Computed properties of CuSbS2 (C2/m)

CuSbS2 was built from AuSbTe2 (Cm; itself made from GeTe by substitution) by replacing Te by S, then replacing Au by Cu.

How was it computed?
Structure relaxed by PBE in the program VASP. Relaxed separately: the machine-learned potential PET-MAD-S 1.6.

Computing times, on virtual CPUs of a shared server
Method | k-points | One run
PBE (VASP) | 11×11×6 | 3 min on 1 CPU
r2SCAN (VASP) | 11×11×6 | 12 min on 2 CPUs
PET-MAD-S 1.6 | n/a | under 1 s on 1 CPU
One run is the wall time to compute the 4-atom cell from scratch, at fixed geometry with those k-points, plus any analysis of its bands, orbitals and charges, which differs between methods.

A machine-learned potential finds that this structure, once disturbed, distorts and gains at least 84 meV per atom. The density of states is a broadened average over interpolated bands, and can be 20% or more from the value at the Fermi level itself. The formation energy's elemental references include the S8 molecule.

Where are the atoms?
The crystal is monoclinic (C2/m). Its primitive cell in extended XYZ format, in Å:
4
Lattice="3.4098 -1.8841 -0.1594 3.4098 1.8841 -0.1594 -2.3137 0 6.1256" pbc="T T T"
Sb 0.095 0 0.027
S -0.071 0 4.382
S 4.768 0 1.479
Cu 2.348 0 2.931

What does the calculation predict?
Property | PBE | PET-MAD-S 1.6
Formation energy (eV/atom) | −0.091 | −0.169
Volume per atom (Å³) | 19.33 | 18.90
Bulk modulus (GPa) | n/a | 67
Density of states at E_F (states/eV per atom) | 0.13 | n/a

It has no band gap in PBE.

What has been measured?
A sample of this composition has been made, with a cell that fits Pnma (Esperto et al., 2022).

What is known of its stability?
At 0 K, PET-MAD-S 1.6 finds it unstable, with imaginary vibration at the zone centre (down to 111i cm⁻¹).